Cu2Sb2Te5 (P-3m1)

The starting structure is that of Ge2Sb2Te5 (P-3m1), with Ge replaced by Cu.

Method
VASP relaxed the cell in PBE+D3(BJ), with PBE PAW potentials (Cu, Sb, Te), a 500 eV cutoff, Gaussian smearing of 0.1 eV.

Computing times, on virtual CPUs of a shared server
Method | k-points | One run
PBE+D3(BJ) (VASP) | 9×9×2 | 2.6 min on 2 CPUs
r2SCAN+rVV10 (VASP) | 9×9×2 | 26 min on 6 CPUs
One run is the wall time to compute the 9-atom cell from scratch, at fixed geometry with those k-points, plus any analysis of its bands, orbitals and charges, which differs between methods.

The density of states is a broadened average over interpolated bands, and can be 20% or more from the value at the Fermi level itself.

Structure
data_Cu2Sb2Te5
_symmetry_space_group_name_H-M 'P-3m1'
_symmetry_Int_Tables_number 164
_cell_length_a 4.035
_cell_length_b 4.035
_cell_length_c 16.274
_cell_angle_alpha 90
_cell_angle_beta 90
_cell_angle_gamma 120
loop_
_atom_site_label
_atom_site_fract_x
_atom_site_fract_y
_atom_site_fract_z
Cu1 0.6667 0.3333 0.0932
Sb1 0 0 0.306
Te1 0 0 0
Te2 0.3333 0.6667 0.1794
Te3 0.6667 0.3333 0.4202

Properties
Property | PBE+D3(BJ)
Formation energy (eV/atom) | −0.023
Volume per atom (Å³) | 25.49
Density of states at E_F (states/eV per atom) | 0.63

It has no band gap in PBE+D3(BJ), and the states at the Fermi level are mainly Te p and Cu d. With 12×12×3 k-points in place of 9×9×2, PBE+D3(BJ) gives a density of states at E_F of 0.57 states/eV per atom.